Triclinic PdFeCu3Ni2 from first principles

PdFeCu3Ni2 was modelled from PtNi6 (R-3; itself made from Ni by substitution) by replacing 66.7% of the Ni by Cu in an ordered pattern, then replacing Pt by Pd, then replacing 25% of the Cu by Fe in an ordered pattern.

How was it computed?
Structure relaxed by r2SCAN in our DFT code. Also run on that structure: the hybrid HSE06 (our DFT code).

Computing times, on virtual CPUs of a shared AMD EPYC server
Method | k-points | One run
r2SCAN (our DFT code) | 9×9×9 | 4.6 min on 4 CPUs
r2SCAN (VASP) | 9×9×9 | not given
HISS (our DFT code) | 7×7×7 | 5.5 min on 8 CPUs
HSE06 (our DFT code) | 7×7×7 | 4.5 min on 8 CPUs
One run is the wall time to compute the 7-atom cell from scratch, at fixed geometry with those k-points, plus any analysis of its bands, orbitals and charges, which differs between methods.

r2SCAN tends to overstate a metal's moments. HSE06 tends to make a metal's bands too wide and its moments too large, so a GGA is often nearer to measurement. The density of states is a broadened average over interpolated bands, and can be 20% or more from the value at the Fermi level itself. Bulk PdFeCu3Ni2 was computed with parallel spins. At its relaxed geometry under PBEsol, the lower of two antiparallel starts ends about 30 meV per magnetic atom higher, and no other order was tried.

Where are the atoms?
The crystal is triclinic (P1). Its primitive cell in POSCAR format:
PdFeCu3Ni2
1.0
3.3831 1.9648 2.0965
-3.4006 1.9655 2.1238
-0.0081 -3.8688 2.0525
Fe Cu Ni Pd
1 3 2 1
Direct
0.6528 0.8033 0.0856
0.3481 0.2003 0.9209
0.0736 0.6445 0.7896
0.9299 0.3577 0.2066
0.7896 0.07 0.6457
0.2046 0.9262 0.3501
0.5015 0.498 0.5016

What does the calculation predict?
Property | Method and value
Formation energy (eV/atom) | r2SCAN gives 0.013
Spin moment per atom (μB) | r2SCAN gives 0.62, HSE06 gives 0.73
Volume per atom (Å³) | r2SCAN gives 11.82
Density of states within 0.4 eV of E_F (states/eV per atom) | r2SCAN gives 0.66, HSE06 gives 0.29

It has no band gap in r2SCAN. It has none in HISS or HSE06 either.

What is known of its stability?
At 0 K, the machine-learned potential MACE-MPA-0 finds no imaginary vibration in a supercell of 56 atoms. Its r2SCAN energy of mixing from PdCu4Ni2 and PdFe4Ni2 in the P-1 structure is +5 meV/atom.